Relaxed structures: TiCoAs

One point defect at a time was put into TiCoAs: Ti vacancy; As vacancy. The perfect cell has 24 atoms. Its lattice was held, and the atoms relaxed.

A neutral Ti vacancy in TiCoAs (F-43m), 24-atom cell, spin-polarized, relaxed in PBEsol (Quantum ESPRESSO):
{"group": "F-43m", "cell": {"a": 11.084}, "sites": [["As", "4c", 0.25, 0.25, 0.25], ["As", "4d", 0.25, 0.25, 0.75], ["As", "24f", 0, 0, 0.2509], ["Co", "16e", 0.1228, 0.1228, 0.8772], ["Co", "16e", 0.1256, 0.1256, 0.3744], ["Ti", "4b", 0, 0, 0.5], ["Ti", "24g", 0.0018, 0.25, 0.25]]}

A neutral As vacancy in TiCoAs (F-43m), 24-atom cell, relaxed in PBEsol (Quantum ESPRESSO):
{"group": "F-43m", "cell": {"a": 11.084}, "sites": [["As", "4c", 0.25, 0.25, 0.25], ["As", "24f", 0, 0, 0.2523], ["Co", "16e", 0.1227, 0.1227, 0.8773], ["Co", "16e", 0.1257, 0.1257, 0.3743], ["Ti", "4a", 0, 0, 0], ["Ti", "4b", 0, 0, 0.5], ["Ti", "24g", 0.0001, 0.25, 0.25]]}
